Relaxed structures: Ge2Sb2Te5

In Ge2Sb2Te5, one Sb atom in 8 was replaced by Si, Hf or Pb. All runs used one cell of 36 atoms, in which the atoms and the lattice relaxed.

Si substituting for Sb in Ge2Sb2Te5 (P-3m1), 1 in 8, relaxed in rVV10:
{"group": "P3m1", "cell": {"a": 8.613, "c": 17.407}, "sites": [["Ge", "1b", "1/3", "2/3", 0.8822], ["Ge", "1c", "2/3", "1/3", 0.0881], ["Ge", "3d", 0.167, 0.334, 0.1041], ["Ge", "3d", 0.331, 0.1655, 0.8981], ["Sb", "1a", 0, 0, 0.3113], ["Sb", "3d", 0.0001, 0.5, 0.68], ["Sb", "3d", 0.5002, 0.0004, 0.3237], ["Si", "1a", 0, 0, 0.6711], ["Te", "1a", 0, 0, 0.001], ["Te", "1b", "1/3", "2/3", 0.2032], ["Te", "1b", "1/3", "2/3", 0.5803], ["Te", "1c", "2/3", "1/3", 0.4249], ["Te", "1c", "2/3", "1/3", 0.8001], ["Te", "3d", 0.0003, 0.5002, 0.0011], ["Te", "3d", 0.1639, 0.3279, 0.7984], ["Te", "3d", 0.1652, 0.3303, 0.4208], ["Te", "3d", 0.3159, 0.1579, 0.5843], ["Te", "3d", 0.3343, 0.1671, 0.2022]]}

Hf substituting for Sb in Ge2Sb2Te5 (P-3m1), 1 in 8, relaxed in rVV10:
{"group": "P3m1", "cell": {"a": 8.721, "c": 17.225}, "sites": [["Ge", "1b", "1/3", "2/3", 0.9116], ["Ge", "1c", "2/3", "1/3", 0.1126], ["Ge", "3d", 0.1656, 0.3313, 0.1013], ["Ge", "3d", 0.3358, 0.1679, 0.898], ["Hf", "1a", 0, 0, 0.6905], ["Sb", "1a", 0, 0, 0.3257], ["Sb", "3d", 0, 0.5, 0.6793], ["Sb", "3d", 0.0009, 0.5004, 0.3193], ["Te", "1a", 0, 0, 0.9976], ["Te", "1b", "1/3", "2/3", 0.1967], ["Te", "1b", "1/3", "2/3", 0.5792], ["Te", "1c", "2/3", "1/3", 0.416], ["Te", "1c", "2/3", "1/3", 0.7979], ["Te", "3d", 0.0014, 0.5007, 0.996], ["Te", "3d", 0.1574, 0.3149, 0.7914], ["Te", "3d", 0.1672, 0.3345, 0.4197], ["Te", "3d", 0.3128, 0.1564, 0.5876], ["Te", "3d", 0.3326, 0.1663, 0.1983]]}

Pb substituting for Sb in Ge2Sb2Te5 (P-3m1), 1 in 8, relaxed in rVV10:
{"group": "P3m1", "cell": {"a": 8.666, "c": 17.463}, "sites": [["Ge", "1b", "1/3", "2/3", 0.8955], ["Ge", "1c", "2/3", "1/3", 0.0962], ["Ge", "3d", 0.1675, 0.3349, 0.1015], ["Ge", "3d", 0.3303, 0.1652, 0.8968], ["Pb", "1a", 0, 0, 0.6821], ["Sb", "1a", 0, 0, 0.3161], ["Sb", "3d", 0.5003, 0.0006, 0.3195], ["Sb", "3d", 0.5026, 0.0053, 0.6755], ["Te", "1a", 0, 0, 0.0025], ["Te", "1b", "1/3", "2/3", 0.2022], ["Te", "1b", "1/3", "2/3", 0.579], ["Te", "1c", "2/3", "1/3", 0.4182], ["Te", "1c", "2/3", "1/3", 0.8004], ["Te", "3d", 0.1662, 0.3324, 0.4197], ["Te", "3d", 0.1693, 0.3386, 0.8047], ["Te", "3d", 0.3326, 0.1663, 0.2032], ["Te", "3d", 0.3406, 0.1703, 0.5775], ["Te", "3d", 0.501, 0.0019, 0.0042]]}
